Relaxed structures: GeSi7

In GeSi7, one Ge atom in 6 was replaced by P or Sb. All runs used one cell of 48 atoms, in which the atoms and the lattice relaxed.

GeSi7 (C2/m), relaxed in r2SCAN:
{"group": "C2/m", "cell": {"a": 6.698, "b": 3.867, "c": 25.37, "beta": 95.03}, "sites": [["Ge", "4i", 0.1725, 0, 0.5175], ["Si", "4i", 0.0465, 0, 0.1396], ["Si", "4i", 0.0476, 0.5, 0.6429], ["Si", "4i", 0.0776, 0, 0.2329], ["Si", "4i", 0.0788, 0.5, 0.7363], ["Si", "4i", 0.1718, 0.5, 0.0154], ["Si", "4i", 0.2029, 0.5, 0.1087], ["Si", "4i", 0.2041, 0, 0.6123]]}

GeSi7 (started in C2/m), relaxed in HSE06:
{"group": "R-3m", "cell": {"a": 3.866, "c": 75.766}, "sites": [["Ge", "6c", 0, 0, 0.1725], ["Si", "6c", 0, 0, 0.0465], ["Si", "6c", 0, 0, 0.0776], ["Si", "6c", 0, 0, 0.2042], ["Si", "6c", 0, 0, 0.2971], ["Si", "6c", 0, 0, 0.3282], ["Si", "6c", 0, 0, 0.4212], ["Si", "6c", 0, 0, 0.4523]]}

P substituting for Ge in GeSi7 (C2/m), 1 in 6, relaxed in r2SCAN (doubtful: the k-mesh, or the interpolation on it, may be too coarse):
48
Lattice="-5.7733 -3.3332 0.0509 0.0077 -6.6797 0.0254 1.7582 1.0151 25.2636" pbc="T T T"
Si -1.916 -5.563 0.426
Si -3.846 -2.22 0.426
Si 0.007 -2.224 0.403
Si -1.917 -5.563 2.787
Si -3.846 -2.221 2.787
Si 0.007 -2.224 2.765
Si -3.836 -6.674 3.588
Si 0.013 -6.674 3.562
Si -1.916 -3.334 3.558
Si -3.842 -6.679 5.947
Si 0.005 -6.677 5.922
Si -1.926 -3.34 5.916
Si -3.854 -4.453 6.71
Si 0.003 -4.441 6.696
Si -1.915 -1.119 6.696
Si -3.871 -4.463 9.065
Si -0.019 -4.461 9.055
Si -1.944 -1.128 9.055
Si -1.946 -5.577 9.814
Si -3.874 -2.239 9.814
Si -0.013 -2.236 9.848
Ge -2.009 -5.607 12.184
Ge -3.931 -2.279 12.184
P -0.085 -2.277 12.191
Ge -3.958 -6.712 13.127
Ge -1.987 -3.375 13.125
Ge -0.089 -0.08 13.076
Si -4.008 -6.746 15.525
Si -2.053 -3.413 15.516
Si -0.143 -0.107 15.474
Si -2.071 -7.868 16.292
Si -3.985 -4.529 16.302
Si -0.139 -4.548 16.267
Si -0.158 -4.554 18.626
Si -2.085 -7.882 18.652
Si -4.008 -4.542 18.659
Si -2.081 -5.657 19.428
Si -4.01 -2.316 19.428
Si -0.162 -2.321 19.393
Si -2.088 -5.661 21.786
Si -4.017 -2.319 21.786
Si -0.168 -2.325 21.755
Si -0.165 -0.097 22.533
Si -4.011 -6.77 22.584
Si -2.088 -3.433 22.56
Si -4.01 -6.77 24.945
Si -2.088 -3.433 24.92
Si -0.165 -0.097 24.895

P substituting for Ge in GeSi7 (C2/m), 1 in 6, relaxed in PBEsol (doubtful: the k-mesh, or the interpolation on it, may be too coarse):
48
Lattice="-5.7604 -3.3258 0.0556 0.0084 -6.6661 0.0278 1.7384 1.0036 25.215" pbc="T T T"
Si -1.912 -5.552 0.426
Si 0.008 -2.219 0.406
Si -3.83 -8.881 0.454
Si -1.914 -5.552 2.778
Si -3.839 -2.216 2.778
Si 0.007 -2.22 2.761
Si -1.914 -3.329 3.545
Si -3.827 -6.662 3.58
Si 0.012 -6.659 3.552
Si -3.833 -6.669 5.933
Si 0.002 -6.661 5.905
Si -1.926 -3.336 5.895
Si -3.85 -4.446 6.688
Si 0 -4.429 6.675
Si -1.91 -1.121 6.675
Si -3.87 -4.458 9.038
Si -0.025 -4.45 9.03
Si -1.94 -1.132 9.03
Si -1.947 -5.568 9.784
Si -3.87 -2.237 9.784
Si -0.017 -2.234 9.841
Ge -2.013 -5.601 12.155
Ge -3.931 -2.279 12.155
P -0.096 -2.279 12.168
Ge -3.96 -6.699 13.109
Ge -1.984 -3.369 13.107
Ge -0.095 -0.09 13.054
Si -4.012 -6.735 15.509
Si -2.057 -3.411 15.501
Si -0.153 -0.117 15.454
Si -0.148 -4.548 16.248
Si -2.078 -7.856 16.276
Si -3.985 -4.524 16.29
Si -2.095 -7.871 18.63
Si -0.17 -4.554 18.603
Si -4.011 -4.539 18.641
Si -2.089 -5.653 19.41
Si -4.014 -2.318 19.41
Si -0.176 -2.325 19.365
Si -0.183 -2.329 21.72
Si -2.097 -5.658 21.76
Si -4.023 -2.322 21.76
Si -4.017 -6.763 22.55
Si -2.097 -3.434 22.524
Si -0.179 -0.107 22.494
Si -0.18 -0.107 24.848
Si -4.017 -6.763 24.903
Si -2.098 -3.435 24.875

Sb substituting for Ge in GeSi7 (C2/m), 1 in 6, relaxed in r2SCAN (doubtful: the k-mesh, or the interpolation on it, may be too coarse):
48
Lattice="-5.7996 -3.3484 0.0524 0.0074 -6.7097 0.0262 1.7617 1.0171 25.404" pbc="T T T"
Si -1.922 -5.586 0.42
Si -3.861 -2.229 0.42
Si 0.008 -2.233 0.391
Si -1.921 -5.585 2.78
Si -3.859 -2.228 2.78
Si 0.009 -2.233 2.751
Si -1.92 -3.346 3.547
Si 0.01 0.005 3.521
Si -3.852 -6.699 3.573
Si -3.863 -6.702 5.934
Si -1.924 -3.349 5.906
Si 0.002 -0.003 5.881
Si -1.925 -7.821 6.699
Si -3.855 -4.464 6.697
Si 0.009 -4.475 6.673
Si -0.008 -4.507 9.031
Si -1.962 -7.821 9.057
Si -3.855 -4.463 9.054
Si -0.006 -2.242 9.673
Si -1.945 -5.597 9.853
Si -3.881 -2.243 9.853
Ge -2.03 -5.646 12.256
Ge -3.966 -2.292 12.256
Sb -0.106 -2.299 12.254
Ge -3.838 -6.835 13.294
Ge -0.093 -6.625 13.268
Ge -2.162 -3.486 13.284
Si -4.014 -6.798 15.686
Si -0.149 -6.795 15.66
Si -2.092 -3.446 15.671
Si -4.024 -4.562 16.448
Si -0.15 -4.56 16.422
Si -2.086 -1.207 16.422
Si -4.04 -4.57 18.806
Si -0.167 -4.57 18.78
Si -2.103 -1.216 18.78
Si -0.168 -2.335 19.548
Si -2.099 -5.687 19.567
Si -4.037 -2.331 19.567
Si -2.103 -5.69 21.927
Si -4.041 -2.333 21.927
Si -0.172 -2.337 21.906
Si -4.032 -6.805 22.722
Si -0.164 -6.808 22.696
Si -2.102 -3.452 22.697
Si -0.17 -0.098 25.03
Si -4.031 -6.804 25.082
Si -2.1 -3.45 25.056
